Relaxed structures: As4Se3Te3

Biaxial strain was applied to As4Se3Te3 in the (100) plane. Positive strain is tensile. Indices refer to the conventional cell of the ordered crystal (Cm). The atoms and the rest of the lattice relaxed, so that the only stress is the imposed one.

As4Se3Te3 (Cm), relaxed in r2SCAN+D3(BJ):
{"group": "Cm", "cell": {"a": 19.673, "b": 3.903, "c": 6.774, "beta": 96.95}, "sites": [["As", "2a", 0.0084, 0, 0.9991], ["As", "2a", 0.1709, 0.5, 0.8989], ["As", "2a", 0.183, 0, 0.3821], ["As", "2a", 0.4967, 0, 0.5001], ["Se", "2a", 0.0904, 0, 0.7049], ["Se", "2a", 0.0905, 0.5, 0.1942], ["Se", "2a", 0.2485, 0, 0.0876], ["Te", "2a", 0.2608, 0.5, 0.5899], ["Te", "2a", 0.4176, 0.5, 0.3001], ["Te", "2a", 0.4204, 0, 0.8111]]}

As4Se3Te3 (Cm), -1% biaxial strain in the (100) plane, relaxed in r2SCAN+D3(BJ):
{"group": "Cm", "cell": {"a": 19.829, "b": 3.865, "c": 6.704, "beta": 96.73}, "sites": [["As", "2a", 0.0078, 0, 0.0003], ["As", "2a", 0.1714, 0.5, 0.8974], ["As", "2a", 0.1818, 0, 0.383], ["As", "2a", 0.4981, 0, 0.5005], ["Se", "2a", 0.0904, 0, 0.7021], ["Se", "2a", 0.0904, 0.5, 0.1962], ["Se", "2a", 0.2481, 0, 0.0857], ["Te", "2a", 0.2605, 0.5, 0.5902], ["Te", "2a", 0.4181, 0.5, 0.3009], ["Te", "2a", 0.4207, 0, 0.8118]]}

As4Se3Te3 (Cm), -1% biaxial strain in the (100) plane, relaxed in rVV10:
{"group": "Cm", "cell": {"a": 19.793, "b": 3.971, "c": 6.884, "beta": 96.95}, "sites": [["As", "2a", 0.0062, 0, 0.9988], ["As", "2a", 0.1737, 0.5, 0.8982], ["As", "2a", 0.185, 0, 0.3835], ["As", "2a", 0.494, 0, 0.4975], ["Se", "2a", 0.0905, 0.5, 0.1971], ["Se", "2a", 0.0906, 0, 0.7033], ["Se", "2a", 0.2527, 0, 0.0873], ["Te", "2a", 0.2645, 0.5, 0.593], ["Te", "2a", 0.4133, 0.5, 0.2973], ["Te", "2a", 0.4168, 0, 0.8119]]}

As4Se3Te3 (Cm), -2% biaxial strain in the (100) plane, relaxed in r2SCAN+D3(BJ):
{"group": "Cm", "cell": {"a": 19.998, "b": 3.826, "c": 6.637, "beta": 96.55}, "sites": [["As", "2a", 0.0013, 0.5, 0.4994], ["As", "2a", 0.3188, 0.5, 0.6161], ["As", "2a", 0.3283, 0, 0.1037], ["As", "2a", 0.4924, 0.5, 0.9988], ["Se", "2a", 0.2523, 0.5, 0.9157], ["Se", "2a", 0.4096, 0, 0.8026], ["Se", "2a", 0.4097, 0.5, 0.2997], ["Te", "2a", 0.0791, 0.5, 0.1876], ["Te", "2a", 0.0816, 0, 0.6989], ["Te", "2a", 0.2396, 0, 0.4096]]}

As4Se3Te3 (Cm), -2% biaxial strain in the (100) plane, relaxed in rVV10:
{"group": "Cm", "cell": {"a": 19.999, "b": 3.931, "c": 6.814, "beta": 96.78}, "sites": [["As", "2a", 0.0064, 0, 0.9998], ["As", "2a", 0.1735, 0.5, 0.8974], ["As", "2a", 0.1847, 0, 0.3845], ["As", "2a", 0.4945, 0, 0.498], ["Se", "2a", 0.0904, 0, 0.7013], ["Se", "2a", 0.0906, 0.5, 0.1981], ["Se", "2a", 0.252, 0, 0.0856], ["Te", "2a", 0.2643, 0.5, 0.5934], ["Te", "2a", 0.4138, 0.5, 0.2973], ["Te", "2a", 0.4174, 0, 0.8127]]}

As4Se3Te3 (Cm), -3% biaxial strain in the (100) plane, relaxed in r2SCAN+D3(BJ):
{"group": "Cm", "cell": {"a": 20.171, "b": 3.787, "c": 6.569, "beta": 96.42}, "sites": [["As", "2a", 0.0077, 0, 0.0017], ["As", "2a", 0.1716, 0.5, 0.8958], ["As", "2a", 0.1811, 0, 0.3849], ["As", "2a", 0.4988, 0, 0.5007], ["Se", "2a", 0.0901, 0, 0.699], ["Se", "2a", 0.0906, 0.5, 0.1982], ["Se", "2a", 0.2474, 0, 0.0831], ["Te", "2a", 0.2604, 0.5, 0.591], ["Te", "2a", 0.4184, 0.5, 0.3008], ["Te", "2a", 0.4212, 0, 0.8129]]}

As4Se3Te3 (Cm), -3% biaxial strain in the (100) plane, relaxed in rVV10:
{"group": "Cm", "cell": {"a": 20.208, "b": 3.891, "c": 6.745, "beta": 96.64}, "sites": [["As", "2a", 0.0056, 0.5, 0.5019], ["As", "2a", 0.3152, 0.5, 0.6145], ["As", "2a", 0.3271, 0, 0.103], ["As", "2a", 0.4931, 0.5, 0.9996], ["Se", "2a", 0.2487, 0.5, 0.916], ["Se", "2a", 0.4092, 0, 0.801], ["Se", "2a", 0.41, 0.5, 0.3003], ["Te", "2a", 0.082, 0.5, 0.1864], ["Te", "2a", 0.086, 0, 0.7034], ["Te", "2a", 0.2358, 0, 0.4058]]}

As4Se3Te3 (Cm), -3% biaxial strain in the (100) plane, other dimensions held, relaxed in r2SCAN+D3(BJ):
{"group": "Cm", "cell": {"a": 19.658, "b": 3.787, "c": 6.569, "beta": 96.75}, "sites": [["As", "2a", 0.0059, 0, 0.0008], ["As", "2a", 0.1739, 0.5, 0.8968], ["As", "2a", 0.1814, 0, 0.386], ["As", "2a", 0.4979, 0, 0.499], ["Se", "2a", 0.0904, 0.5, 0.1987], ["Se", "2a", 0.0906, 0, 0.6986], ["Se", "2a", 0.2508, 0, 0.0863], ["Te", "2a", 0.2631, 0.5, 0.593], ["Te", "2a", 0.4153, 0.5, 0.298], ["Te", "2a", 0.418, 0, 0.8107]]}

As4Se3Te3 (Cm), -3% biaxial strain in the (100) plane, other dimensions held, relaxed in rVV10:
{"group": "Cm", "cell": {"a": 19.581, "b": 3.891, "c": 6.745, "beta": 96.95}, "sites": [["As", "2a", 0.0057, 0.5, 0.503], ["As", "2a", 0.3158, 0.5, 0.6139], ["As", "2a", 0.3241, 0, 0.1022], ["As", "2a", 0.4955, 0.5, 0], ["Se", "2a", 0.2447, 0.5, 0.9126], ["Se", "2a", 0.4092, 0.5, 0.3008], ["Se", "2a", 0.4096, 0, 0.8005], ["Te", "2a", 0.0857, 0.5, 0.1886], ["Te", "2a", 0.0893, 0, 0.7052], ["Te", "2a", 0.2332, 0, 0.4052]]}
